Relaxed structures: Ba2BiTaO6

Hydrostatic pressure was applied to Ba2BiTaO6. The atoms and the lattice relaxed at each pressure.

Ba2BiTaO6 (P4/mmm), unstable to distortion according to a learned potential, relaxed in PBE (SIESTA):
{"group": "P4/mmm", "cell": {"a": 4.349, "c": 8.723}, "sites": [["Ba", "2h", 0.5, 0.5, 0.2534], ["Bi", "1b", 0, 0, 0.5], ["O", "2e", 0, 0.5, 0.5], ["O", "2f", 0, 0.5, 0], ["O", "2g", 0, 0, 0.221], ["Ta", "1a", 0, 0, 0]]}

Ba2BiTaO6 (P4/mmm), at 2.5 GPa, relaxed in r2SCAN (VASP):
{"group": "P4/mmm", "cell": {"a": 4.266, "c": 8.571}, "sites": [["Ba", "2h", 0.5, 0.5, 0.253], ["Bi", "1b", 0, 0, 0.5], ["O", "2e", 0, 0.5, 0.5], ["O", "2f", 0, 0.5, 0], ["O", "2g", 0, 0, 0.224], ["Ta", "1a", 0, 0, 0]]}

Ba2BiTaO6 (P4/mmm), at 2.5 GPa, relaxed in PBEsol (ABINIT):
{"group": "P4/mmm", "cell": {"a": 4.248, "c": 8.52}, "sites": [["Ba", "2h", 0.5, 0.5, 0.2524], ["Bi", "1b", 0, 0, 0.5], ["O", "2e", 0, 0.5, 0.5], ["O", "2f", 0, 0.5, 0], ["O", "2g", 0, 0, 0.224], ["Ta", "1a", 0, 0, 0]]}

Ba2BiTaO6 (P4/mmm), at 2.5 GPa, relaxed in PBE (SIESTA):
{"group": "P4/mmm", "cell": {"a": 4.318, "c": 8.654}, "sites": [["Ba", "2h", 0.5, 0.5, 0.253], ["Bi", "1b", 0, 0, 0.5], ["O", "2e", 0, 0.5, 0.5], ["O", "2f", 0, 0.5, 0], ["O", "2g", 0, 0, 0.2225], ["Ta", "1a", 0, 0, 0]]}

Ba2BiTaO6 (P4/mmm), at 5 GPa, relaxed in r2SCAN (VASP):
{"group": "P4/mmm", "cell": {"a": 4.243, "c": 8.515}, "sites": [["Ba", "2h", 0.5, 0.5, 0.2527], ["Bi", "1b", 0, 0, 0.5], ["O", "2e", 0, 0.5, 0.5], ["O", "2f", 0, 0.5, 0], ["O", "2g", 0, 0, 0.225], ["Ta", "1a", 0, 0, 0]]}

Ba2BiTaO6 (P4/mmm), at 5 GPa, relaxed in PBEsol (ABINIT):
{"group": "P4/mmm", "cell": {"a": 4.225, "c": 8.464}, "sites": [["Ba", "2h", 0.5, 0.5, 0.2521], ["Bi", "1b", 0, 0, 0.5], ["O", "2e", 0, 0.5, 0.5], ["O", "2f", 0, 0.5, 0], ["O", "2g", 0, 0, 0.225], ["Ta", "1a", 0, 0, 0]]}

Ba2BiTaO6 (P4/mmm), at 5 GPa, relaxed in PBE (SIESTA):
{"group": "P4/mmm", "cell": {"a": 4.291, "c": 8.593}, "sites": [["Ba", "2h", 0.5, 0.5, 0.2527], ["Bi", "1b", 0, 0, 0.5], ["O", "2e", 0, 0.5, 0.5], ["O", "2f", 0, 0.5, 0], ["O", "2g", 0, 0, 0.2236], ["Ta", "1a", 0, 0, 0]]}

Ba2BiTaO6 (P4/mmm), at 7.5 GPa, relaxed in r2SCAN (VASP):
{"group": "P4/mmm", "cell": {"a": 4.221, "c": 8.463}, "sites": [["Ba", "2h", 0.5, 0.5, 0.2521], ["Bi", "1b", 0, 0, 0.5], ["O", "2e", 0, 0.5, 0.5], ["O", "2f", 0, 0.5, 0], ["O", "2g", 0, 0, 0.226], ["Ta", "1a", 0, 0, 0]]}

Ba2BiTaO6 (P4/mmm), at 7.5 GPa, relaxed in PBEsol (ABINIT):
{"group": "P4/mmm", "cell": {"a": 4.203, "c": 8.412}, "sites": [["Ba", "2h", 0.5, 0.5, 0.2515], ["Bi", "1b", 0, 0, 0.5], ["O", "2e", 0, 0.5, 0.5], ["O", "2f", 0, 0.5, 0], ["O", "2g", 0, 0, 0.226], ["Ta", "1a", 0, 0, 0]]}

Ba2BiTaO6 (P4/mmm), at 7.5 GPa, relaxed in PBE (SIESTA):
{"group": "P4/mmm", "cell": {"a": 4.268, "c": 8.537}, "sites": [["Ba", "2h", 0.5, 0.5, 0.2532], ["Bi", "1b", 0, 0, 0.5], ["O", "2e", 0, 0.5, 0.5], ["O", "2f", 0, 0.5, 0], ["O", "2g", 0, 0, 0.2244], ["Ta", "1a", 0, 0, 0]]}
